Relaxed structures: FeCoPd

In FeCoPd, every Fe atom was replaced by Mn or Pt. Each began in the structure of FeCoPd, and the atoms and the lattice relaxed within its symmetry.

MnCoPd (I4mm), spin-polarized, relaxed in PBEsol (VASP) (doubtful):
{"group": "I4mm", "cell": {"a": 2.864, "c": 9.148}, "sites": [["Co", "2a", 0, 0, 0.6817], ["Mn", "2a", 0, 0, 0.3194], ["Pd", "2a", 0, 0, 0.9988]]}

PtCoPd (Imm2), held on the lattice of FeCoPd, spin-polarized, relaxed in PBEsol (VASP) (doubtful):
{"group": "Imm2", "cell": {"a": 2.631, "b": 3.468, "c": 8.089}, "sites": [["Co", "2a", 0, 0, 0.6677], ["Pd", "2a", 0, 0, 0.0068], ["Pt", "2a", 0, 0, 0.3255]]}
